Monoclinic Ca4Cl5F3 from first principles

This crystal was built from CaF2 (Pnma) by replacing 62.5% of the F by Cl in an ordered pattern.

We optimised the atoms and lattice with plane-wave r2SCAN in our DFT code, keeping the symmetry. We then ran the hybrid HSE06 (VASP) on the result. For comparison we relaxed it with PBEsol (our DFT code).

Computing times, on virtual CPUs of a shared AMD EPYC server
Method | k-points | One run
r2SCAN (our DFT code) | 5×8×4 | 2.6 min on 1 CPU
PBEsol (our DFT code) | 5×8×4 | 1.7 min on 1 CPU
r2SCAN+D3(BJ)-ATM (our DFT code) | 5×8×4 | 3.2 min on 2 CPUs
HISS (our DFT code) | 3×4×2 | 1.7 min on 1 CPU
HSE06 (VASP) | 3×4×2 | not given
HSE06+BSE (VASP) | 4×6×3 | not given
One run is the wall time to compute the 12-atom cell from scratch, at fixed geometry with those k-points, plus any analysis of its bands, orbitals and charges, which differs between methods. The time of a method with +BSE in its name includes its semilocal bands and screening, but not the run whose gap it borrows.

An atom moved by 1.2 Å as the cell relaxed, so its bonds may not be those that it was built with. The cell's proportions changed by 29% as it relaxed. Relaxed with PBEsol (VASP) in place of PBEsol (our DFT code), this cell has proportions that differ by 2%, so its geometry is uncertain.

Property | Method and value
Band gap (eV) | r2SCAN gives 5.45, HSE06 gives 6.50, PBEsol gives 4.76
Formation energy (eV/atom) | r2SCAN gives −3.226, PBEsol gives −2.959
Volume per atom (Å³) | r2SCAN gives 19.62, PBEsol gives 19.20
Mean static permittivity | PBEsol gives 14.2
Bulk modulus (GPa) | PBEsol gives 32
Harmonic-mean electron mass (m_e) | r2SCAN gives 1.054, PBEsol gives 0.979

In r2SCAN the valence edge is mainly Cl p; the conduction edge is mainly Ca d. Excitons were added by the Bethe-Salpeter equation (HSE06+BSE, in VASP), on PBEsol bands moved rigidly to the gap of HSE06. In tests, such excitons' binding energies lay up to 35% above those of published calculations. The ions are held still. In a polar crystal their screening weakens the real binding, at times severalfold if it is well under 1 eV. The equation's k-mesh and limited bands can put its refractive index 5% off, or 10% near the absorption edge. HSE06's gap is often 1 to 3 eV too narrow in a wide-gap crystal, and about 1 eV in a thin film, which puts the excitons too low by as much, and an index up to 15% too high. In HSE06+BSE, the lowest direct exciton's binding energy is 0.86 eV, the lowest bright exciton's energy is 5.69 eV and the mean refractive index at 589 nm is 1.81. The binding energy counts from the smallest direct gap, and that exciton is bright.

At 0 K, r2SCAN finds no imaginary vibration at the zone centre, though the machine-learned potential PET-MAD-S 1.6 finds it unstable, with imaginary vibration in a supercell of 48 atoms (down to 54i cm⁻¹).

The crystal is monoclinic (Pm). Its primitive cell in extended XYZ format, in Å:
12
Lattice="6.8457 0 -0.7819 0 3.8937 0 -0.973 0 8.9424" pbc="T T T"
F 5.136 0.973 7.507
F 1.817 0.973 4.703
F 3.792 0.973 0.11
Cl 1.278 2.92 0.893
Cl 3.759 2.92 3.361
Cl 6.189 0.973 2.073
Cl -0.525 2.92 6.224
Cl 2.679 2.92 6.774
Ca 4.112 0.973 5.323
Ca 1.111 2.92 3.848
Ca 5.153 2.92 0.112
Ca 0.736 0.973 8.036